Crystal record: AgHgSbO4 (I-4)

AgHgSbO4 was derived from AgZnPO4 (I-4) by replacing P by Sb, then replacing Zn by Hg.

How was it computed?
We optimised the atoms and lattice with plane-wave r2SCAN in our DFT code, keeping the symmetry. For comparison we relaxed it with PBEsol (our DFT code).

Computing times, on virtual CPUs of a shared AMD EPYC server
Method | k-points | One run
r2SCAN (our DFT code) | 9×9×9 | 1.8 min on 1 CPU
PBEsol (our DFT code) | 9×9×9 | 62 s on 1 CPU
LAK (VASP) | 9×9×9 | not given
TM (VASP) | 9×9×9 | not given
HSE06 (VASP) | 8×8×8 | not given
One run is the wall time to compute the 7-atom cell from scratch, at fixed geometry with those k-points, plus any analysis of its bands, orbitals and charges, which differs between methods. HSE06 (VASP) takes its exact exchange from every second k-point along each axis.

The cell's proportions changed by 53% as it relaxed. A machine-learned potential finds that this structure, once disturbed, distorts and gains at least 13 meV per atom. The density of states is a broadened average over interpolated bands, and can be 20% or more from the value at the Fermi level itself.

Where are the atoms?
Tetragonal, I-4 (No. 82), with a = 6.101 Å, c = 6.403 Å
O 8g (0.319, 0.189, 0.092)
Sb 2d (1/2, 0, 1/4)
Hg 2b (0, 0, 1/2)
Ag 2a (0, 0, 0)

What does the calculation predict?
Property | r2SCAN | PBEsol
Formation energy (eV/atom) | −0.696 | −0.615
Volume per atom (Å³) | 17.02 | 16.48
Density of states at E_F (states/eV per atom) | 0.10 | 0.16
Highest phonon at Γ (cm⁻¹) | 688 | 653

It has no band gap in r2SCAN, and the states at the Fermi level are mainly O p and Ag d. The hybrid HSE06 in our DFT code has no result, as it relaxes the crystal to another structure. The hybrid HISS in our DFT code has no result, as it relaxes the crystal to another structure.

What is known of its stability?
At 0 K, r2SCAN finds it unstable, with imaginary vibration at the zone centre (down to 51i cm⁻¹).